Relaxed structures: Mg2Cd4ZnSe7

In Mg2Cd4ZnSe7, every Se atom was replaced by S or Te. Each began in the structure of Mg2Cd4ZnSe7, and the atoms and the lattice relaxed within its symmetry.

Mg2Cd4ZnSe7 (R3m), relaxed in r2SCAN:
{"group": "R3m", "cell": {"a": 4.249, "c": 73.077}, "sites": [["Cd", "3a", 0, 0, 0.2856], ["Cd", "3a", 0, 0, 0.4307], ["Cd", "3a", 0, 0, 0.7146], ["Cd", "3a", 0, 0, 0.8564], ["Mg", "3a", 0, 0, 0.5704], ["Mg", "3a", 0, 0, 0.9996], ["Se", "3a", 0, 0, 0.0347], ["Se", "3a", 0, 0, 0.1767], ["Se", "3a", 0, 0, 0.3218], ["Se", "3a", 0, 0, 0.467], ["Se", "3a", 0, 0, 0.6056], ["Se", "3a", 0, 0, 0.7508], ["Se", "3a", 0, 0, 0.8927], ["Zn", "3a", 0, 0, 0.1432]]}

Mg2Cd4ZnS7 (R3m), relaxed in PBEsol:
{"group": "R3m", "cell": {"a": 4.034, "c": 69.346}, "sites": [["Cd", "3a", 0, 0, 0.1437], ["Cd", "3a", 0, 0, 0.2853], ["Cd", "3a", 0, 0, 0.5692], ["Cd", "3a", 0, 0, 0.7144], ["Mg", "3a", 0, 0, 0.0004], ["Mg", "3a", 0, 0, 0.4296], ["S", "3a", 0, 0, 0.1074], ["S", "3a", 0, 0, 0.2491], ["S", "3a", 0, 0, 0.3944], ["S", "3a", 0, 0, 0.5328], ["S", "3a", 0, 0, 0.6782], ["S", "3a", 0, 0, 0.8234], ["S", "3a", 0, 0, 0.9652], ["Zn", "3a", 0, 0, 0.8569]]}

Mg2Cd4ZnTe7 (R3m), relaxed in PBEsol:
{"group": "R3m", "cell": {"a": 4.535, "c": 77.863}, "sites": [["Cd", "3a", 0, 0, 0.1442], ["Cd", "3a", 0, 0, 0.2848], ["Cd", "3a", 0, 0, 0.5695], ["Cd", "3a", 0, 0, 0.7144], ["Mg", "3a", 0, 0, 0.4296], ["Mg", "3a", 0, 0, 0.9999], ["Te", "3a", 0, 0, 0.1082], ["Te", "3a", 0, 0, 0.2488], ["Te", "3a", 0, 0, 0.3938], ["Te", "3a", 0, 0, 0.5334], ["Te", "3a", 0, 0, 0.6784], ["Te", "3a", 0, 0, 0.8234], ["Te", "3a", 0, 0, 0.9641], ["Zn", "3a", 0, 0, 0.8572]]}

Mg2Cd4ZnS7 (R3m), held on the lattice of Mg2Cd4ZnSe7, relaxed in r2SCAN:
{"group": "R3m", "cell": {"a": 4.249, "c": 73.079}, "sites": [["Cd", "3a", 0, 0, 0.2854], ["Cd", "3a", 0, 0, 0.4305], ["Cd", "3a", 0, 0, 0.7146], ["Cd", "3a", 0, 0, 0.8562], ["Mg", "3a", 0, 0, 0.5705], ["Mg", "3a", 0, 0, 0.9997], ["S", "3a", 0, 0, 0.0348], ["S", "3a", 0, 0, 0.1767], ["S", "3a", 0, 0, 0.3218], ["S", "3a", 0, 0, 0.467], ["S", "3a", 0, 0, 0.6056], ["S", "3a", 0, 0, 0.7509], ["S", "3a", 0, 0, 0.8926], ["Zn", "3a", 0, 0, 0.1437]]}

Mg2Cd4ZnS7 (R3m), held on the lattice of Mg2Cd4ZnSe7, relaxed in PBEsol:
{"group": "R3m", "cell": {"a": 4.225, "c": 72.547}, "sites": [["Cd", "3a", 0, 0, 0.144], ["Cd", "3a", 0, 0, 0.2852], ["Cd", "3a", 0, 0, 0.5695], ["Cd", "3a", 0, 0, 0.7146], ["Mg", "3a", 0, 0, 0.0002], ["Mg", "3a", 0, 0, 0.4296], ["S", "3a", 0, 0, 0.1077], ["S", "3a", 0, 0, 0.249], ["S", "3a", 0, 0, 0.3942], ["S", "3a", 0, 0, 0.5331], ["S", "3a", 0, 0, 0.6783], ["S", "3a", 0, 0, 0.8233], ["S", "3a", 0, 0, 0.9648], ["Zn", "3a", 0, 0, 0.8564]]}
